Relaxed structures: SnSiC2

In SnSiC2, a fraction x of the Sn atoms was replaced by Ge. Every composition used one cell of 16 atoms with 4 of these sites, and the atoms and the lattice relaxed.

SnGeSi2C4 (Pm), relaxed in PBEsol (GPAW):
{"group": "Pm", "cell": {"a": 5.627, "b": 3.241, "c": 5.635, "beta": 109.48}, "sites": [["C", "1a", 0.0204, 0, 0.5167], ["C", "1a", 0.491, 0, 0.9731], ["C", "1b", 0.4919, 0.5, 0.5235], ["C", "1b", 0.9967, 0.5, 0.9896], ["Ge", "1b", 0.1272, 0.5, 0.3787], ["Si", "1a", 0.1263, 0, 0.8723], ["Si", "1b", 0.6215, 0.5, 0.8715], ["Sn", "1a", 0.6248, 0, 0.3744]]}
